Crystal record: SrInClBr2 (P21/m)

The starting structure is a calculated one from the Alexandria database (agm004988520).

HSE06: hybrid DFT (our DFT code), gave the structure
r2SCAN: meta-GGA DFT (our DFT code), relaxed for itself
r2SCAN+SOC: meta-GGA DFT (our DFT code), relaxed for itself

Computing times, on virtual CPUs of a shared AMD EPYC server
Method | k-points | One run
HSE06 (our DFT code) | 4×6×3 | 59 s on 4 CPUs
HSE06 (VASP) | 2×3×2 | not given
r2SCAN (our DFT code) | 4×6×3 | 70 s on 1 CPU
r2SCAN+SOC (our DFT code) | 4×6×3 | 61 s on 2 CPUs
TASK (VASP) | 4×6×3 | not given
HSE12+SOC (our DFT code) | 2×3×2 | 3.5 min on 2 CPUs
One run is the wall time to compute the 10-atom cell from scratch, at fixed geometry with those k-points, plus any analysis of its bands, orbitals and charges, which differs between methods. Semilocal runs correct the energies, forces and stresses of HSE06 (VASP) and HSE12+SOC (our DFT code) for a coarse k-mesh, and a single run's time leaves them out.

The formation energy's elemental references include the Br2 molecule.

The crystal is monoclinic (P21/m). Its primitive cell in JSON:
{"lattice_angstrom": [[7.7965, 0.0, 0.0991], [0.0, 4.7519, 0.0], [0.0632, 0.0, 9.6045]], "species": ["Cl", "Cl", "Br", "Br", "Br", "Br", "Sr", "Sr", "In", "In"], "fractional": [[0.6325, 0.75, 0.4169], [0.3675, 0.25, 0.5831], [0.3527, 0.75, 0.1133], [0.6473, 0.25, 0.8867], [0.9828, 0.75, 0.6752], [0.0172, 0.25, 0.3248], [0.2506, 0.75, 0.429], [0.7494, 0.25, 0.571], [0.7517, 0.75, 0.0864], [0.2483, 0.25, 0.9136]]}

At 0 K, PBEsol in our DFT code finds no imaginary vibration at the zone centre.

Property | HSE06 | r2SCAN | r2SCAN+SOC
Band gap (eV) | 3.75 | 3.25 | 3.21
Formation energy (eV/atom) | −1.804 | −1.935 | −1.931
Volume per atom (Å³) | 35.58 | 34.52 | 34.52
Harmonic-mean electron mass (m_e) | n/a | 0.982 | 0.988

In HSE06 the gap is nearly direct; the conduction edge is mainly In p.